Relaxed structures: CoSe2

The amount of Cl in CoSe2 was varied, by putting it in place of one Se atom in cells of 24 and 12 atoms. In each cell the atoms and the lattice relaxed.

Cl substituting for Se in CoSe2 (Pa-3), 6.25% Cl, spin-polarized, relaxed in PBE (VASP):
{"group": "R3", "cell": {"a": 8.246, "c": 20.395}, "sites": [["Cl", "3a", 0, 0, 0.1788], ["Co", "3a", 0, 0, 0.5008], ["Co", "3a", 0, 0, 0.9992], ["Co", "9b", 0.003, 0.5019, 0.4992], ["Co", "9b", 0.1672, 0.3366, 0.3338], ["Se", "3a", 0, 0, 0.3235], ["Se", "3a", 0, 0, 0.6879], ["Se", "3a", 0, 0, 0.8129], ["Se", "9b", 0.0002, 0.2508, 0.0617], ["Se", "9b", 0.0006, 0.7481, 0.9371], ["Se", "9b", 0.0021, 0.7507, 0.4377], ["Se", "9b", 0.0834, 0.4153, 0.2294]]}

Cl substituting for Se in CoSe2 (Pa-3), 12.5% Cl, spin-polarized, relaxed in PBE (VASP):
{"group": "R3", "cell": {"a": 8.206, "c": 10.297}, "sites": [["Cl", "3a", 0, 0, 0.3557], ["Co", "3a", 0, 0, 0.0003], ["Co", "9b", 0.1674, 0.3351, 0.3348], ["Se", "3a", 0, 0, 0.6406], ["Se", "9b", 0.0015, 0.7493, 0.1248], ["Se", "9b", 0.0829, 0.4147, 0.5416]]}
